Relaxed structures: Ag2O3

Films of Ag2O3 with (010) faces were cut to different thicknesses. Each has the bulk's composition, and bare surfaces. The in-plane lattice was held at the bulk's, and all atoms relaxed.

The (010) surface of Ag2O3 (Fdd2), 6.4 Å film, relaxed in PBEsol (VASP):
10
Lattice="3.6838 0 0 -1.8419 5.2186 0 0 0 18.3194" pbc="T T F"
O 0.577 2.589 6.588
Ag -0.844 3.832 7.061
O 3.334 0 7.265
Ag 0.874 1.359 8.075
O 2.24 2.657 8.758
O 1.319 0.048 9.561
Ag 1.795 3.968 10.244
O 0.571 2.609 11.055
Ag 1.919 1.223 11.259
O 1.498 5.198 11.732

The (010) surface of Ag2O3 (Fdd2), 9.6 Å film, relaxed in PBEsol (VASP):
15
Lattice="3.6838 0 0 -1.8419 5.2186 0 0 0 21.5256" pbc="T T F"
O 0.611 2.622 6.574
Ag -0.783 3.898 7.046
O 3.383 0.047 7.31
Ag 0.906 1.434 8.101
O 2.297 2.755 8.71
O 1.301 0.162 9.671
Ag 1.762 3.998 10.2
O 0.512 2.609 10.763
Ag 1.762 1.221 11.326
O 1.301 5.056 11.855
O 2.297 2.464 12.816
Ag 0.906 3.785 13.425
O -0.3 5.172 14.215
Ag 2.901 1.321 14.479
O 0.611 2.596 14.951

The (010) surface of Ag2O3 (Fdd2), 12.8 Å film, relaxed in PBEsol (VASP):
20
Lattice="3.6838 0 0 -1.8419 5.2186 0 0 0 24.7318" pbc="T T F"
O 0.644 2.586 6.571
Ag -0.75 3.862 7.045
O 3.412 0.007 7.318
Ag 0.936 1.399 8.099
O 2.327 2.716 8.71
O 1.323 0.142 9.678
Ag 1.784 3.962 10.189
O 0.524 2.593 10.79
Ag 1.76 1.191 11.353
O 1.325 5.025 11.826
O 2.246 2.416 12.906
Ag 0.84 3.801 13.379
O -0.397 5.202 13.942
Ag 2.705 1.352 14.542
O 0.402 2.752 15.054
O 3.248 0.107 16.022
Ag 0.015 4.008 16.632
O 2.491 2.617 17.414
Ag 0.171 1.252 17.687
O -0.277 5.195 18.161
